Relaxed structures: GeSb2Te4

One point defect at a time was put into GeSb2Te4: Ge vacancy; Ge-on-Sb antisite (site 1 of 2); Sb vacancy (site 2 of 2). The perfect cell has 28 atoms. Its lattice was held, and the atoms relaxed.

A neutral Ge vacancy in GeSb2Te4 (R3m), 28-atom cell, relaxed in rev-vdW-DF2 (VASP):
{"group": "R3m", "cell": {"a": 8.563, "c": 41.262}, "sites": [["Ge", "9b", 0.0144, 0.5072, 0.4337], ["Sb", "3a", 0, 0, 0.0051], ["Sb", "3a", 0, 0, 0.5734], ["Sb", "9b", 0.0022, 0.5011, 0.0023], ["Sb", "9b", 0.0052, 0.5026, 0.5697], ["Te", "3a", 0, 0, 0.1315], ["Te", "3a", 0, 0, 0.2874], ["Te", "3a", 0, 0, 0.7122], ["Te", "3a", 0, 0, 0.8589], ["Te", "9b", 0.0066, 0.5033, 0.1316], ["Te", "9b", 0.1676, 0.3352, 0.6214], ["Te", "9b", 0.1678, 0.3356, 0.1959], ["Te", "9b", 0.1687, 0.3375, 0.046]]}

A neutral Ge-on-Sb antisite (site 1 of 2) in GeSb2Te4 (R3m), 28-atom cell, relaxed in rev-vdW-DF2 (VASP):
{"group": "R3m", "cell": {"a": 8.563, "c": 41.262}, "sites": [["Ge", "3a", 0, 0, 0.4288], ["Ge", "3a", 0, 0, 0.57], ["Ge", "9b", 0.1676, 0.3351, 0.764], ["Sb", "3a", 0, 0, 0.998], ["Sb", "9b", 0.0007, 0.5003, 0.0032], ["Sb", "9b", 0.1668, 0.3336, 0.9053], ["Te", "3a", 0, 0, 0.1321], ["Te", "3a", 0, 0, 0.2886], ["Te", "3a", 0, 0, 0.7126], ["Te", "3a", 0, 0, 0.8635], ["Te", "9b", 0.0015, 0.5007, 0.1313], ["Te", "9b", 0.0035, 0.5017, 0.7118], ["Te", "9b", 0.0056, 0.5028, 0.2882], ["Te", "9b", 0.1714, 0.3428, 0.1984]]}

A neutral Sb vacancy (site 2 of 2) in GeSb2Te4 (R3m), 28-atom cell, relaxed in rev-vdW-DF2 (VASP):
{"group": "R3m", "cell": {"a": 8.563, "c": 41.262}, "sites": [["Ge", "3a", 0, 0, 0.4202], ["Ge", "9b", 0.0013, 0.5007, 0.4308], ["Sb", "3a", 0, 0, 0.5803], ["Sb", "9b", 0.0006, 0.5003, 0.5715], ["Sb", "9b", 0.0037, 0.5018, 0.0034], ["Te", "3a", 0, 0, 0.1322], ["Te", "3a", 0, 0, 0.2879], ["Te", "3a", 0, 0, 0.7124], ["Te", "3a", 0, 0, 0.8622], ["Te", "9b", 0.0035, 0.5017, 0.7112], ["Te", "9b", 0.0042, 0.5021, 0.1298], ["Te", "9b", 0.17, 0.34, 0.1981], ["Te", "9b", 0.1711, 0.3421, 0.6226]]}
